Crystal record: SnCdZn4Te6 (R3)

This crystal was derived from MgCdZn4O6 (R3; itself made from ZnO by substitution) by replacing Mg by Sn, then replacing O by Te.

LDA: plane-wave DFT (VASP), gave the structure
mBJ: DFT with a model potential (VASP), at the LDA geometry
MACE-MPA-0: machine-learned potential, relaxed for itself

Computing times, on virtual CPUs of a shared server
Method | k-points | One run
LDA (VASP) | 4×4×4 | 5.5 min on 1 CPU
mBJ (VASP) | 4×4×4 | 6.2 min on 2 CPUs
MACE-MPA-0 | n/a | under 1 s on 1 CPU
One run is the wall time to compute the 12-atom cell from scratch, at fixed geometry with those k-points, plus any analysis of its bands, orbitals and charges, which differs between methods.

Spin-orbit coupling is left out of the properties listed below, though the crystal holds Te.

The crystal is trigonal (R3). Its primitive cell in extended XYZ format, in Å:
12
Lattice="3.7448 -2.162 -7.3833 -3.7448 -2.162 -7.3833 0 4.3241 -7.3833" pbc="T T T"
Te -2.668 -0.107 -8.455
Te 0 0 -19.416
Te 1.427 -2.257 -8.455
Te 0 0 -11.22
Te 1.241 2.364 -8.455
Te 0 0 -4.771
Sn 0 0 -14.362
Zn -2.609 -0.047 -11.11
Zn 0 0 -22.055
Zn 1.345 -2.236 -11.11
Zn 1.264 2.283 -11.11
Cd 0 0 -7.681

Zn has 4 Te at 2.60 to 2.66 Å; Cd has 5 Te at 2.78 to 3.54 Å; Sn has 4 Te at 2.91 to 3.14 Å.

At 0 K, MACE-MPA-0 finds a vibration that is very soft or unstable.

Band gap (eV): LDA gives 0.02, mBJ gives 0.92
Formation energy (eV/atom): LDA gives −0.251, MACE-MPA-0 gives −0.378
Volume per atom (Å³): LDA gives 29.89, MACE-MPA-0 gives 33.29